Relaxed structures: Hf3Ti2S2Se8

One point defect at a time was put into Hf3Ti2S2Se8: Ti vacancy (next to 6 Se); Hf vacancy (site 3 of 3). The perfect cell has 45 atoms. Its lattice was held, and the atoms relaxed.

Hf3Ti2S2Se8 (P3m1), relaxed in r2SCAN+D3(BJ):
{"group": "P3m1", "cell": {"a": 3.651, "c": 30.334}, "sites": [["Hf", "1a", 0, 0, 0.0013], ["Hf", "1a", 0, 0, 0.2092], ["Hf", "1a", 0, 0, 0.7943], ["S", "1b", "1/3", "2/3", 0.5497], ["S", "1c", "2/3", "1/3", 0.2555], ["Se", "1b", "1/3", "2/3", 0.1558], ["Se", "1b", "1/3", "2/3", 0.3551], ["Se", "1b", "1/3", "2/3", 0.7416], ["Se", "1b", "1/3", "2/3", 0.9485], ["Se", "1c", "2/3", "1/3", 0.054], ["Se", "1c", "2/3", "1/3", 0.4523], ["Se", "1c", "2/3", "1/3", 0.6411], ["Se", "1c", "2/3", "1/3", 0.8471], ["Ti", "1a", 0, 0, 0.4037], ["Ti", "1a", 0, 0, 0.5909]]}

Hf3Ti2S2Se8 (P3m1), relaxed in rVV10:
{"group": "P3m1", "cell": {"a": 3.691, "c": 30.398}, "sites": [["Hf", "1a", 0, 0, 0.0014], ["Hf", "1a", 0, 0, 0.2092], ["Hf", "1a", 0, 0, 0.7945], ["S", "1b", "1/3", "2/3", 0.2559], ["S", "1c", "2/3", "1/3", 0.5495], ["Se", "1b", "1/3", "2/3", 0.0551], ["Se", "1b", "1/3", "2/3", 0.4529], ["Se", "1b", "1/3", "2/3", 0.6422], ["Se", "1b", "1/3", "2/3", 0.8483], ["Se", "1c", "2/3", "1/3", 0.1547], ["Se", "1c", "2/3", "1/3", 0.3539], ["Se", "1c", "2/3", "1/3", 0.7408], ["Se", "1c", "2/3", "1/3", 0.9477], ["Ti", "1a", 0, 0, 0.4034], ["Ti", "1a", 0, 0, 0.5907]]}

A neutral Ti vacancy (next to 6 Se) in Hf3Ti2S2Se8 (P3m1), 45-atom cell, relaxed in r2SCAN+D3(BJ):
44
Lattice="0 6.323 0 -5.4759 3.1615 0 0 0 30.3338" pbc="T T T"
Se -0.063 2.076 1.555
Se -1.889 5.237 1.555
Se -3.714 8.399 1.555
Se -1.761 1.088 4.629
Se -3.586 4.249 4.629
Se -5.412 7.411 4.629
Hf -5.41 3.197 6.229
Hf -1.759 3.197 6.229
Hf -3.584 6.358 6.229
Se -3.582 2.144 7.828
Se -5.408 5.305 7.828
Se -1.757 5.305 7.828
Se -1.626 1.15 10.871
Se -3.457 4.31 10.873
Se -5.277 7.478 10.872
Ti -5.274 3.265 12.417
Ti -1.621 3.255 12.374
Ti -3.455 6.426 12.383
S -3.446 2.199 13.647
S -5.281 5.375 13.646
S -1.619 5.372 13.631
Se -3.193 4.411 16.345
Se -1.443 1.172 16.999
Se -5.144 7.799 17.115
Ti -1.841 3.442 18.067
Ti -3.593 6.045 18.084
Se -0.294 1.682 19.024
Se -3.999 8.314 19.141
Se -2.246 5.073 19.807
S -3.86 4.106 22.59
S -0.2 4.106 22.58
S -2.031 7.276 22.578
Hf -2.028 3.056 23.989
Hf -3.855 6.219 23.989
Hf -0.206 6.215 23.983
Se -0.202 2.002 25.606
Se -2.026 5.166 25.606
Se -3.853 8.326 25.607
Se -3.718 4.181 28.691
Se -0.067 4.181 28.691
Se -1.893 7.343 28.691
Hf -1.89 3.128 30.29
Hf -3.716 6.29 30.29
Hf -0.065 6.29 30.29

A neutral Ti vacancy (next to 6 Se) in Hf3Ti2S2Se8 (P3m1), 45-atom cell, relaxed in rVV10:
44
Lattice="0 6.3928 0 -5.5363 3.1964 0 0 0 30.3977" pbc="T T T"
Se -0.061 2.1 1.578
Se -1.907 5.296 1.578
Se -3.752 8.493 1.578
Se -1.786 1.099 4.606
Se -3.632 4.295 4.606
Se -5.477 7.492 4.606
Hf -5.475 3.231 6.241
Hf -1.784 3.231 6.242
Hf -3.63 6.427 6.241
Se -3.628 2.166 7.872
Se -5.473 5.363 7.872
Se -1.783 5.363 7.872
Se -1.669 1.156 10.874
Se -3.524 4.352 10.877
Se -5.361 7.557 10.876
Ti -1.659 3.277 12.401
Ti -3.517 6.486 12.423
Ti -5.352 3.292 12.485
S -3.508 2.216 13.698
S -5.365 5.427 13.698
S -1.664 5.423 13.676
Se -3.213 4.455 16.373
Se -1.466 1.195 17.014
Se -5.18 7.906 17.147
Ti -1.816 3.497 18.105
Ti -3.656 6.096 18.147
Se -0.289 1.686 19.099
Se -4.002 8.402 19.229
Se -2.252 5.142 19.874
S -3.887 4.157 22.614
S -0.187 4.157 22.603
S -2.039 7.362 22.601
Hf -2.035 3.094 24.028
Hf -3.884 6.293 24.028
Hf -0.194 6.288 24.02
Se -0.189 2.029 25.68
Se -2.034 5.228 25.681
Se -3.881 8.424 25.681
Se -3.756 4.229 28.711
Se -0.065 4.229 28.711
Se -1.911 7.425 28.711
Hf -1.908 3.164 30.343
Hf -3.754 6.361 30.343
Hf -0.063 6.361 30.344

A neutral Hf vacancy (site 3 of 3) in Hf3Ti2S2Se8 (P3m1), 45-atom cell, relaxed in r2SCAN+D3(BJ):
{"group": "P31m", "cell": {"a": 6.323, "c": 30.334}, "sites": [["Hf", "1a", 0, 0, 0.7901], ["Hf", "1a", 0, 0, 0.9936], ["Hf", "2b", "1/3", "2/3", 0.2277], ["Hf", "2b", "1/3", "2/3", 0.7901], ["Hf", "2b", "1/3", "2/3", 0.9943], ["S", "3c", 0, 0.3334, 0.5497], ["S", "3c", 0, 0.6677, 0.266], ["Se", "3c", 0, 0.3333, 0.7375], ["Se", "3c", 0, 0.3337, 0.3594], ["Se", "3c", 0, 0.3343, 0.9412], ["Se", "3c", 0, 0.4704, 0.1567], ["Se", "3c", 0, 0.6667, 0.8427], ["Se", "3c", 0, 0.6667, 0.6406], ["Se", "3c", 0, 0.6668, 0.4561], ["Se", "3c", 0, 0.668, 0.0465], ["Ti", "1a", 0, 0, 0.4071], ["Ti", "1a", 0, 0, 0.5907], ["Ti", "2b", "1/3", "2/3", 0.4072], ["Ti", "2b", "1/3", "2/3", 0.5907]]}

A neutral Hf vacancy (site 3 of 3) in Hf3Ti2S2Se8 (P3m1), 45-atom cell, relaxed in rVV10:
{"group": "P31m", "cell": {"a": 6.393, "c": 30.398}, "sites": [["Hf", "1a", 0, 0, 0.7905], ["Hf", "1a", 0, 0, 0.994], ["Hf", "2b", "1/3", "2/3", 0.2273], ["Hf", "2b", "1/3", "2/3", 0.7905], ["Hf", "2b", "1/3", "2/3", 0.9948], ["S", "3c", 0, 0.3302, 0.2657], ["S", "3c", 0, 0.6666, 0.5495], ["Se", "3c", 0, 0.3319, 0.0478], ["Se", "3c", 0, 0.3332, 0.4566], ["Se", "3c", 0, 0.3333, 0.6417], ["Se", "3c", 0, 0.3333, 0.8441], ["Se", "3c", 0, 0.5296, 0.1553], ["Se", "3c", 0, 0.6657, 0.9406], ["Se", "3c", 0, 0.6663, 0.3582], ["Se", "3c", 0, 0.6667, 0.7369], ["Ti", "1a", 0, 0, 0.4067], ["Ti", "1a", 0, 0, 0.5906], ["Ti", "2b", "1/3", "2/3", 0.4068], ["Ti", "2b", "1/3", "2/3", 0.5906]]}
